Relaxed structures: Cd3Se2Te

In Cd3Se2Te, one Se atom in 10 was replaced by P, S or Bi. All runs used one cell of 30 atoms, in which the atoms and the lattice relaxed.

P substituting for Se in Cd3Se2Te (Imm2), 1 in 10, relaxed in r2SCAN:
30
Lattice="-6.6109 6.6407 -3.1497 6.6073 6.6344 3.1442 8.797 0.0002 -6.2617" pbc="T T T"
Te 4.42 6.624 -7.829
Te 0.003 6.67 -7.814
Cd 4.391 4.32 -6.182
Cd 8.81 4.3 -6.185
Cd 4.381 8.948 -6.221
Cd 8.801 8.946 -6.216
Se 2.177 4.395 -4.706
Se 6.602 4.378 -4.693
Se 11.017 4.403 -4.697
Se 2.178 8.876 -4.724
Se 6.589 8.877 -4.712
Se 10.994 8.868 -4.691
Cd -2.193 6.76 -3.402
Cd 2.193 6.643 -3.289
Cd 6.578 6.632 -3.29
Cd 11.004 6.628 -3.25
Cd 2.197 10.964 -3.078
Cd 6.584 10.967 -3.071
Cd 2.335 2.335 -2.987
Cd 6.473 2.329 -2.959
Se 0.014 2.238 -1.595
P 4.391 2.241 -1.563
Te -0.032 6.616 -1.555
Se -0.014 11.045 -1.579
Se 4.391 11.046 -1.558
Te 4.387 6.624 -1.526
Te 8.78 6.657 -1.532
Cd 4.414 4.194 0.003
Cd 4.404 8.956 0.076
Cd 6.629 6.648 2.988

P substituting for Se in Cd3Se2Te (Imm2), 1 in 10, relaxed in PBEsol:
30
Lattice="-6.5499 6.5762 -3.1208 6.5458 6.5698 3.116 8.7154 -0.0005 -6.2046" pbc="T T T"
Te 4.382 6.559 -7.758
Te 0.003 6.607 -7.742
Cd 4.341 8.86 -6.166
Cd 8.719 8.857 -6.161
Cd 4.35 4.281 -6.126
Cd 8.729 4.261 -6.13
Se 2.155 4.351 -4.662
Se 10.917 4.363 -4.655
Se 2.157 8.788 -4.683
Se 6.528 8.789 -4.669
Se 6.541 4.333 -4.65
Se 10.891 8.781 -4.647
Cd -2.174 6.692 -3.364
Cd 2.173 6.578 -3.256
Cd 6.516 6.566 -3.258
Cd 10.9 6.563 -3.214
Cd 2.177 10.858 -3.051
Cd 2.311 2.309 -2.961
Cd 6.522 10.863 -3.045
Cd 6.413 2.302 -2.933
Se 0.015 2.215 -1.582
Se -0.015 10.94 -1.566
P 4.35 2.219 -1.548
Te -0.034 6.552 -1.543
Te 4.347 6.557 -1.51
Te 8.695 6.594 -1.515
Se 4.35 10.941 -1.543
Cd 4.373 4.157 0.003
Cd 4.362 8.865 0.074
Cd 6.568 6.583 2.965

S substituting for Se in Cd3Se2Te (Imm2), 1 in 10, relaxed in r2SCAN:
30
Lattice="-6.6438 6.6416 -3.1206 6.6437 6.6413 3.1201 8.8584 0.0002 -6.2407" pbc="T T T"
Te -0.005 6.647 -7.762
Te 4.434 6.648 -7.809
Cd 4.44 4.335 -6.18
Cd 8.839 4.318 -6.168
Cd 4.403 8.955 -6.175
Cd 8.861 8.956 -6.172
Se 2.234 4.39 -4.674
Se 6.636 4.395 -4.661
Se 11.079 4.39 -4.712
Se 2.184 8.881 -4.687
Se 6.633 8.883 -4.694
Se 11.083 8.879 -4.691
Cd 2.214 6.641 -3.256
Cd 11.086 6.626 -3.272
Cd -2.215 6.718 -3.309
Cd 6.649 6.653 -3.25
Cd 2.297 2.315 -3.009
Cd 6.566 2.315 -3.004
Cd 2.215 10.968 -3.046
Cd 6.654 10.956 -3.038
Se 0.03 2.239 -1.577
S 4.43 2.243 -1.564
Te -0.019 6.642 -1.553
Se -0.02 11.037 -1.581
Se 4.432 11.068 -1.561
Te 4.429 6.63 -1.535
Te 8.877 6.652 -1.535
Cd 4.427 4.26 0.018
Cd 4.447 8.967 0.067
Cd 6.626 6.64 2.974

S substituting for Se in Cd3Se2Te (Imm2), 1 in 10, relaxed in PBEsol:
30
Lattice="-6.5803 6.5795 -3.0938 6.5803 6.5793 3.0933 8.7738 0.0002 -6.1871" pbc="T T T"
Te -0.004 6.585 -7.695
Te 4.393 6.584 -7.742
Cd 4.398 4.295 -6.127
Cd 8.754 4.278 -6.116
Cd 4.359 8.87 -6.124
Cd 8.777 8.871 -6.121
Se 10.973 4.35 -4.673
Se 6.569 8.798 -4.655
Se 10.978 8.795 -4.65
Se 2.212 4.35 -4.634
Se 6.572 4.355 -4.62
Se 2.162 8.797 -4.647
Cd -2.193 6.658 -3.279
Cd 2.192 6.579 -3.225
Cd 6.585 6.592 -3.22
Cd 10.981 6.564 -3.242
Cd 2.278 2.291 -2.984
Cd 6.502 2.291 -2.978
Cd 2.194 10.867 -3.022
Cd 6.59 10.855 -3.014
Se 0.031 2.217 -1.565
S 4.388 2.221 -1.551
Se -0.02 10.935 -1.568
Te -0.02 6.578 -1.539
Te 4.387 6.569 -1.52
Te 8.793 6.59 -1.522
Se 4.389 10.968 -1.547
Cd 4.385 4.221 0.015
Cd 4.404 8.883 0.066
Cd 6.563 6.579 2.951

Bi substituting for Se in Cd3Se2Te (Imm2), 1 in 10, relaxed in r2SCAN:
30
Lattice="-6.7311 6.6235 -3.1879 6.734 6.6244 3.1837 8.9547 0.004 -6.3248" pbc="T T T"
Te 4.464 6.616 -7.87
Cd 9.006 4.309 -6.27
Cd 4.544 8.939 -6.254
Cd 4.451 4.289 -6.236
Cd 8.959 8.931 -6.24
Se 2.171 4.418 -4.832
Se 6.743 4.393 -4.838
Se 2.329 8.858 -4.767
Se 11.178 4.419 -4.691
Se 6.741 8.855 -4.749
Se 11.176 8.855 -4.745
Cd 2.242 6.614 -3.335
Cd 6.7 6.585 -3.34
Cd 2.085 2.337 -3.153
Cd -2.226 6.523 -3.217
Cd 11.167 6.66 -3.236
Cd 6.874 2.345 -3.12
Cd 2.244 10.944 -3.112
Cd 6.688 10.976 -3.131
Se -0.105 2.232 -1.613
Bi 4.462 2.27 -1.646
Te 0.046 6.618 -1.564
Te 4.474 6.58 -1.586
Te 8.895 6.61 -1.587
Te 13.455 6.644 -1.596
Se 4.474 10.981 -1.603
Se 0.066 11.037 -1.543
Cd 4.424 8.9 0.066
Cd 4.52 4.385 0.269
Cd 6.775 6.66 3.068

Bi substituting for Se in Cd3Se2Te (Imm2), 1 in 10, relaxed in PBEsol:
30
Lattice="-6.6713 6.5623 -3.1592 6.6713 6.5612 3.1567 8.8694 0.0013 -6.2614" pbc="T T T"
Te 4.422 6.555 -7.795
Cd 4.408 4.251 -6.179
Cd 8.919 4.27 -6.204
Cd 8.871 8.843 -6.181
Cd 4.502 8.852 -6.192
Se 6.674 4.346 -4.786
Se 2.15 4.376 -4.784
Se 2.305 8.773 -4.719
Se 6.677 8.769 -4.698
Se 11.067 8.77 -4.697
Se 11.071 4.377 -4.641
Cd 6.635 6.519 -3.301
Cd 2.22 6.55 -3.296
Cd -2.206 6.457 -3.192
Cd 11.06 6.597 -3.199
Cd 2.056 2.314 -3.125
Cd 6.815 2.316 -3.086
Cd 2.22 10.843 -3.08
Cd 6.624 10.874 -3.099
Se -0.106 2.211 -1.594
Bi 4.416 2.247 -1.628
Te 4.43 6.514 -1.569
Te 8.81 6.549 -1.565
Te 0.041 6.555 -1.55
Te 13.326 6.583 -1.573
Se 4.429 10.874 -1.588
Se 0.062 10.935 -1.527
Cd 4.382 8.81 0.066
Cd 4.477 4.346 0.267
Cd 6.713 6.596 3.047
